Crystal record: TaNbAu10 (C2/m)

TaNbAu10 was built from NbNi5 (Cmmm) by replacing Ni by Au, then replacing 50% of the Nb by Ta in an ordered pattern.

Structure relaxed by r2SCAN in our DFT code. Relaxed separately: the hybrid HSE06 (our DFT code) and PBEsol (our DFT code).

Computing times, on virtual CPUs of a shared AMD EPYC server
Method | k-points | One run
r2SCAN (our DFT code) | 6×6×6 | 1.7 min on 2 CPUs
PBEsol (our DFT code) | 6×6×6 | 1.8 min on 1 CPU
OFR2 (VASP) | 6×6×6 | not given
r2SCAN+D3(BJ)-ATM (our DFT code) | 6×6×6 | 1.7 min on 4 CPUs
HSE06 (our DFT code) | 6×6×6 | 1.8 min on 12 CPUs
PBEsol+DMFT (w2dynamics) | 6×6×6 | not given
One run is the wall time to compute the 12-atom cell from scratch, at fixed geometry with those k-points, plus any analysis of its bands, orbitals and charges, which differs between methods. DMFT's k-points and times are for primitive cells, which can have fewer atoms, and one run covers its bands and all the iterations of its loop.

HSE06 tends to make a metal's bands too wide and its moments too large, so a GGA is often nearer to measurement. The density of states is a broadened average over interpolated bands, and can be 20% or more from the value at the Fermi level itself.

The crystal is monoclinic (C2/m). Its primitive cell in extended XYZ format, in Å:
12
Lattice="3.9894 4.4024 -0.0013 3.9894 -4.4024 0.0013 0 2.203 -6.0152" pbc="T T T"
Au 1.995 2.201 -0.001
Au 1.995 -2.201 0.001
Au 3.989 -2.2 -1.953
Au 3.989 2.198 -1.973
Au 3.989 0.005 -4.042
Au 3.989 4.403 -4.063
Au 1.975 2.204 -4.055
Au 6.004 2.204 -4.055
Au 6.004 -0.001 -1.96
Au 1.975 -0.001 -1.96
Ta 0 0 0
Nb 3.989 0 0

Property | Method and value
Formation energy (eV/atom) | r2SCAN gives 0.053, HSE06 gives 0.085, PBEsol gives 0.026
Volume per atom (Å³) | r2SCAN gives 17.61, HSE06 gives 17.56, PBEsol gives 17.13
Bulk modulus (GPa) | PBEsol gives 182
Density of states within 0.4 eV of E_F (states/eV per atom) | r2SCAN gives 0.65, HSE06 gives 0.50, PBEsol gives 0.71
Shear modulus (GPa) | PBEsol gives 35
Debye temperature from elasticity (K) | PBEsol gives 181

It has no band gap in r2SCAN, and the states at the Fermi level are mainly Nb d, Ta d and Au d. It has none in HSE06 either. Dynamical mean-field theory (PBEsol+DMFT in w2dynamics; U = 3 eV and J = 0.48 eV on Nb d) describes the paramagnet at 600 K. Such results depend on U and J. The paramagnet is a Fermi liquid. It has a mass enhancement of 1.2 and no large unscreened d moment.

At 0 K, r2SCAN finds no imaginary vibration at the zone centre. In r2SCAN it is unstable against its elements.